MoZn2Al (P4/mmm)

MoZn2Al was built from NbZn2Al (P4/mmm) by replacing Nb by Mo.

r2SCAN: meta-GGA DFT (our DFT code), gave the structure
HSE06: hybrid DFT (our DFT code), relaxed for itself
PBEsol: plane-wave DFT (our DFT code), relaxed for itself
HISS+SOC: hybrid DFT (our DFT code), relaxed for itself

Computing times, on virtual CPUs of a shared AMD EPYC server
Method | k-points | One run
r2SCAN (our DFT code) | 10×10×10 | 28 s on 1 CPU
PBEsol (our DFT code) | 10×10×10 | 22 s on 1 CPU
OFR2 (VASP) | 10×10×10 | not given
r2SCAN+SOC (our DFT code) | 10×10×10 | 48 s on 1 CPU
HSE06 (our DFT code) | 8×8×8 | 40 s on 2 CPUs
HISS+SOC (our DFT code) | 8×8×8 | 79 s on 8 CPUs
RPA@r2SCAN (VASP) | n/a | not given
PBEsol+DMFT (w2dynamics) | 14×14×14 | not given
One run is the wall time to compute the 4-atom cell from scratch, at fixed geometry with those k-points, plus any analysis of its bands, orbitals and charges, which differs between methods. The RPA's time for a cell covers about twenty starts of its program, on the primitive cell and several k-meshes, which count as one run. DMFT's k-points and times are for primitive cells, which can have fewer atoms, and one run covers its bands and all the iterations of its loop.

The Fermi velocity is from interpolated bands, which at times puts it 10 to 20% too low. HSE06 tends to make a metal's bands too wide and its moments too large, so a GGA is often nearer to measurement. HISS+SOC tends to make a metal's bands too wide and its moments too large, so a GGA is often nearer to measurement. HISS is a doubly range-separated hybrid on PBE, with exact exchange only at middle range. The density of states is a broadened average over interpolated bands, and can be 20% or more from the value at the Fermi level itself.

Formation energy (eV/atom): r2SCAN gives −0.114, HSE06 gives −0.083, PBEsol gives −0.094
Volume per atom (Å³): r2SCAN gives 14.21, HSE06 gives 14.36, PBEsol gives 14.04, HISS+SOC gives 14.20
Bulk modulus (GPa): HSE06 gives 145, PBEsol gives 152
Density of states at E_F (states/eV per atom): r2SCAN gives 0.55, HSE06 gives 0.41, PBEsol gives 0.65, HISS+SOC gives 0.33
Shear modulus (GPa): HSE06 gives 79, PBEsol gives 73
Debye temperature from elasticity (K): HSE06 gives 447, PBEsol gives 430
Highest phonon at Γ (cm⁻¹): r2SCAN gives 341, HSE06 gives 334, PBEsol gives 340, HISS+SOC gives 340
Mean Fermi velocity (10⁵ m/s): r2SCAN gives 3.8, HSE06 gives 4.9, PBEsol gives 3.4, HISS+SOC gives 6.0

It has no band gap in r2SCAN, and the states at the Fermi level are mainly Mo d. It has none in HSE06 or HISS+SOC either. Dynamical mean-field theory (PBEsol+DMFT in w2dynamics; U = 3.2 eV and J = 0.53 eV on Mo d) describes the paramagnet at 600 K. Such results depend on U and J. The paramagnet is a Fermi liquid. It has a mass enhancement of 1.2 and no large unscreened d moment.

At 0 K, r2SCAN finds no imaginary vibration at the zone centre. The RPA's numerical error is about 5 meV per atom in a crystal with a clear gap and 15 in one without, or at times three times that, so it doesn't resolve smaller differences. In RPA@r2SCAN (VASP), at the r2SCAN geometry, this crystal's formation energy from the elements is −0.094 eV/atom.

Tetragonal, P4/mmm (No. 123), with a = 3.764 Å, c = 4.013 Å
Al 1c (1/2, 1/2, 0)
Zn 2e (0, 1/2, 1/2)
Mo 1a (0, 0, 0)